Crystal record: TaWMo3Cu (R3m)

TaWMo3Cu was built from TaWCo3Cu (R3m; itself made from TaCo2 by substitution) by replacing Co by Mo.

Structure relaxed by LDA in the program VASP. Also run on that structure: r2SCAN (VASP). Relaxed separately: the machine-learned potential MACE-MPA-0.

Computing times, on virtual CPUs of a shared server
Method | k-points | One run
LDA (VASP) | 10×10×10 | 2.7 min on 2 CPUs
r2SCAN (VASP) | 10×10×10 | 5.6 min on 6 CPUs
MACE-MPA-0 | n/a | under 1 s on 1 CPU
One run is the wall time to compute the 6-atom cell from scratch, at fixed geometry with those k-points, plus any analysis of its bands, orbitals and charges, which differs between methods.

The density of states is a broadened average over interpolated bands, and can be 20% or more from the value at the Fermi level itself.

The crystal is trigonal (R3m). Its primitive cell in POSCAR format:
TaWMo3Cu
1.0
2.4939 -1.4399 4.2155
0 2.8797 4.2155
-2.4939 -1.4399 4.2155
Mo Cu Ta W
3 1 1 1
Direct
0.8756 0.3755 0.3755
0.3755 0.8756 0.3755
0.3755 0.3755 0.8756
0.3757 0.3757 0.3757
0.7496 0.7496 0.7496
0.9982 0.9982 0.9982

Method | Formation energy (eV/atom) | Volume per atom (Å³) | Bulk modulus (GPa) | Density of states at E_F (states/eV per atom)
LDA | 0.187 | 15.14 | n/a | 0.71
MACE-MPA-0 | 0.214 | 15.78 | 243 | n/a
r2SCAN | n/a | n/a | n/a | 0.64

It has no band gap in LDA.

At 0 K, MACE-MPA-0 finds no imaginary vibration in a supercell of 48 atoms. In LDA it is unstable against its elements.